Orthorhombic CaMgIn from first principles

The starting structure is a calculated one from the Alexandria database (agm002160296).

How was it computed?
r2SCAN: meta-GGA DFT (our DFT code), gave the structure
HSE06: hybrid DFT (our DFT code), at the r2SCAN geometry
PBEsol: plane-wave DFT (our DFT code), relaxed for itself
MACE-MPA-0: machine-learned potential, relaxed for itself

Computing times, on virtual CPUs of a shared AMD EPYC server
Method | k-points | One run
r2SCAN (our DFT code) | 4×6×4 | 1.9 min on 1 CPU
r2SCAN (VASP) | 4×6×4 | not given
PBEsol (our DFT code) | 4×6×4 | 55 s on 1 CPU
r2SCAN+SOC (our DFT code) | 4×6×4 | 2 min on 4 CPUs
OFR2 (VASP) | 4×6×4 | not given
HSE06 (our DFT code) | 4×6×4 | 1.7 min on 6 CPUs
MACE-MPA-0 | n/a | under 1 s on 1 CPU
One run is the wall time to compute the 12-atom cell from scratch, at fixed geometry with those k-points, plus any analysis of its bands, orbitals and charges, which differs between methods.

HSE06 tends to make a metal's bands too wide and its moments too large, so a GGA is often nearer to measurement. The density of states is a broadened average over interpolated bands, and can be 20% or more from the value at the Fermi level itself.

Where are the atoms?
The crystal is orthorhombic (Pnma). Its primitive cell in extended XYZ format, in Å:
12
Lattice="7.7783 0 0 0 4.8506 0 0 0 8.7534" pbc="T T T"
Mg 5.14 1.213 0.564
Mg 2.639 3.638 8.189
Mg 6.528 3.638 4.941
Mg 1.251 1.213 3.812
Ca 3.978 1.213 6.058
Ca 3.801 3.638 2.696
Ca 7.69 3.638 1.681
Ca 0.088 1.213 7.072
In 6.043 1.213 3.395
In 1.735 3.638 5.359
In 5.625 3.638 7.771
In 2.154 1.213 0.982

What does the calculation predict?
Property | Method and value
Formation energy (eV/atom) | r2SCAN gives −0.411, PBEsol gives −0.354, MACE-MPA-0 gives −0.337
Volume per atom (Å³) | r2SCAN gives 27.52, PBEsol gives 26.79, MACE-MPA-0 gives 28.04
Bulk modulus (GPa) | PBEsol gives 37, MACE-MPA-0 gives 32
Density of states within 0.4 eV of E_F (states/eV per atom) | r2SCAN gives 0.57, HSE06 gives 0.50, PBEsol gives 0.62
Highest phonon at Γ (cm⁻¹) | PBEsol gives 226, MACE-MPA-0 gives 193

It has no band gap in r2SCAN. It has none in HSE06 either. r2SCAN-L in the program VASP has no result, as it failed a test of convergence.

What is known of its stability?
At 0 K, PBEsol finds no imaginary vibration at the zone centre.